Relaxed structures: GaBNAs

Hydrostatic pressure was applied to GaBNAs. The atoms and the lattice relaxed at each pressure.

GaBNAs (P-6m2), unstable to distortion according to a learned potential, relaxed in PBEsol+D3(BJ) (GPAW) (doubtful: it relaxed to a cell whose proportions differ from the given one's by over 8%):
{"group": "P-6m2", "cell": {"a": 3.294, "c": 6.93}, "sites": [["As", "1e", "2/3", "1/3", 0], ["B", "1a", 0, 0, 0], ["Ga", "1d", "1/3", "2/3", 0.5], ["N", "1f", "2/3", "1/3", 0.5]]}

GaBNAs (P-6m2), unstable to distortion according to a learned potential, relaxed in r2SCAN+rVV10 (VASP):
{"group": "P-6m2", "cell": {"a": 3.277, "c": 7.516}, "sites": [["As", "1e", "2/3", "1/3", 0], ["B", "1a", 0, 0, 0], ["Ga", "1d", "1/3", "2/3", 0.5], ["N", "1f", "2/3", "1/3", 0.5]]}

GaBNAs (P-6m2), at 0.5 GPa, relaxed in r2SCAN+D3(BJ) (our DFT code):
{"group": "P-6m2", "cell": {"a": 3.264, "c": 7.398}, "sites": [["As", "1e", "2/3", "1/3", 0], ["B", "1a", 0, 0, 0], ["Ga", "1d", "1/3", "2/3", 0.5], ["N", "1f", "2/3", "1/3", 0.5]]}

GaBNAs (P-6m2), at 0.5 GPa, relaxed in PBE+D3(BJ) (Quantum ESPRESSO):
{"group": "P-6m2", "cell": {"a": 3.288, "c": 7.16}, "sites": [["As", "1e", "2/3", "1/3", 0], ["B", "1a", 0, 0, 0], ["Ga", "1d", "1/3", "2/3", 0.5], ["N", "1f", "2/3", "1/3", 0.5]]}

GaBNAs (P-6m2), at 0.5 GPa, relaxed in PBEsol+D3(BJ) (GPAW) (doubtful: it relaxed to a cell whose proportions differ from the given one's by over 8%):
{"group": "P-6m2", "cell": {"a": 3.291, "c": 6.778}, "sites": [["As", "1e", "2/3", "1/3", 0], ["B", "1a", 0, 0, 0], ["Ga", "1d", "1/3", "2/3", 0.5], ["N", "1f", "2/3", "1/3", 0.5]]}

GaBNAs (P-6m2), at 0.5 GPa, relaxed in r2SCAN+rVV10 (VASP):
{"group": "P-6m2", "cell": {"a": 3.273, "c": 7.386}, "sites": [["As", "1e", "2/3", "1/3", 0], ["B", "1a", 0, 0, 0], ["Ga", "1d", "1/3", "2/3", 0.5], ["N", "1f", "2/3", "1/3", 0.5]]}

GaBNAs (P-6m2), at 1 GPa, relaxed in r2SCAN+D3(BJ) (our DFT code):
{"group": "P-6m2", "cell": {"a": 3.261, "c": 7.254}, "sites": [["As", "1e", "2/3", "1/3", 0], ["B", "1a", 0, 0, 0], ["Ga", "1d", "1/3", "2/3", 0.5], ["N", "1f", "2/3", "1/3", 0.5]]}

GaBNAs (P-6m2), at 1 GPa, relaxed in PBE+D3(BJ) (Quantum ESPRESSO):
{"group": "P-6m2", "cell": {"a": 3.284, "c": 7.016}, "sites": [["As", "1e", "2/3", "1/3", 0], ["B", "1a", 0, 0, 0], ["Ga", "1d", "1/3", "2/3", 0.5], ["N", "1f", "2/3", "1/3", 0.5]]}

GaBNAs (P-6m2), at 1 GPa, relaxed in PBEsol+D3(BJ) (GPAW) (doubtful: it relaxed to a cell whose proportions differ from the given one's by over 8%):
{"group": "P-6m2", "cell": {"a": 3.289, "c": 6.649}, "sites": [["As", "1e", "2/3", "1/3", 0], ["B", "1a", 0, 0, 0], ["Ga", "1d", "1/3", "2/3", 0.5], ["N", "1f", "2/3", "1/3", 0.5]]}

GaBNAs (P-6m2), at 1 GPa, relaxed in r2SCAN+rVV10 (VASP):
{"group": "P-6m2", "cell": {"a": 3.27, "c": 7.249}, "sites": [["As", "1e", "2/3", "1/3", 0], ["B", "1a", 0, 0, 0], ["Ga", "1d", "1/3", "2/3", 0.5], ["N", "1f", "2/3", "1/3", 0.5]]}

GaBNAs (P-6m2), at 1.5 GPa, relaxed in r2SCAN+D3(BJ) (our DFT code):
{"group": "P-6m2", "cell": {"a": 3.257, "c": 7.132}, "sites": [["As", "1e", "2/3", "1/3", 0], ["B", "1a", 0, 0, 0], ["Ga", "1d", "1/3", "2/3", 0.5], ["N", "1f", "2/3", "1/3", 0.5]]}

GaBNAs (P-6m2), at 1.5 GPa, relaxed in PBE+D3(BJ) (Quantum ESPRESSO):
{"group": "P-6m2", "cell": {"a": 3.281, "c": 6.888}, "sites": [["As", "1e", "2/3", "1/3", 0], ["B", "1a", 0, 0, 0], ["Ga", "1d", "1/3", "2/3", 0.5], ["N", "1f", "2/3", "1/3", 0.5]]}

GaBNAs (P-6m2), at 1.5 GPa, relaxed in PBEsol+D3(BJ) (GPAW) (doubtful: it relaxed to a cell whose proportions differ from the given one's by over 8%):
{"group": "P-6m2", "cell": {"a": 3.286, "c": 6.535}, "sites": [["As", "1e", "2/3", "1/3", 0], ["B", "1a", 0, 0, 0], ["Ga", "1d", "1/3", "2/3", 0.5], ["N", "1f", "2/3", "1/3", 0.5]]}

GaBNAs (P-6m2), at 1.5 GPa, relaxed in r2SCAN+rVV10 (VASP):
{"group": "P-6m2", "cell": {"a": 3.267, "c": 7.096}, "sites": [["As", "1e", "2/3", "1/3", 0], ["B", "1a", 0, 0, 0], ["Ga", "1d", "1/3", "2/3", 0.5], ["N", "1f", "2/3", "1/3", 0.5]]}

GaBNAs (P-6m2), at 2 GPa, relaxed in r2SCAN+D3(BJ) (our DFT code):
{"group": "P-6m2", "cell": {"a": 3.254, "c": 7.023}, "sites": [["As", "1e", "2/3", "1/3", 0], ["B", "1a", 0, 0, 0], ["Ga", "1d", "1/3", "2/3", 0.5], ["N", "1f", "2/3", "1/3", 0.5]]}

GaBNAs (P-6m2), at 2 GPa, relaxed in PBE+D3(BJ) (Quantum ESPRESSO):
{"group": "P-6m2", "cell": {"a": 3.278, "c": 6.778}, "sites": [["As", "1e", "2/3", "1/3", 0], ["B", "1a", 0, 0, 0], ["Ga", "1d", "1/3", "2/3", 0.5], ["N", "1f", "2/3", "1/3", 0.5]]}

GaBNAs (P-6m2), at 2 GPa, relaxed in PBEsol+D3(BJ) (GPAW) (doubtful: it relaxed to a cell whose proportions differ from the given one's by over 8%):
{"group": "P-6m2", "cell": {"a": 3.284, "c": 6.435}, "sites": [["As", "1e", "2/3", "1/3", 0], ["B", "1a", 0, 0, 0], ["Ga", "1d", "1/3", "2/3", 0.5], ["N", "1f", "2/3", "1/3", 0.5]]}

GaBNAs (P-6m2), at 2 GPa, relaxed in r2SCAN+rVV10 (VASP):
{"group": "P-6m2", "cell": {"a": 3.264, "c": 6.971}, "sites": [["As", "1e", "2/3", "1/3", 0], ["B", "1a", 0, 0, 0], ["Ga", "1d", "1/3", "2/3", 0.5], ["N", "1f", "2/3", "1/3", 0.5]]}
